Relaxed structures: TaSnS2Se2

Sheets with different numbers of (100) layers were taken from layered TaSnS2Se2, stacked as in the bulk. Indices refer to the conventional cell of the ordered crystal (Pm). Each sheet stands free in vacuum, and its atoms and in-plane lattice relaxed.

A sheet of TaSnS2Se2 (Pm), 1 layer, relaxed in PBE+D3(BJ):
6
Lattice="6.6113 0 0 0 3.596 0 0 0 16.1091" pbc="T T F"
Se 5.614 1.798 6.478
S 1.99 0 6.616
Sn 3.309 1.798 7.959
Ta 0.025 0 8.13
S 1.035 1.798 9.457
Se 4.555 0 9.625

A sheet of TaSnS2Se2 (Pm), 2 layers, relaxed in PBE+D3(BJ):
12
Lattice="6.6127 0 0 0 3.5928 0 0 0 21.9104" pbc="T T F"
Se 5.631 1.796 6.473
S 1.949 0 6.589
Sn 3.301 1.796 7.879
Ta 0.007 0 8.166
S 1.036 1.796 9.457
Se 4.521 0 9.585
Se 5.699 1.796 12.293
S 2.181 0 12.441
Ta 0.209 0 13.819
Sn 3.441 1.796 13.916
S 1.143 1.796 15.258
Se 4.757 0 15.462
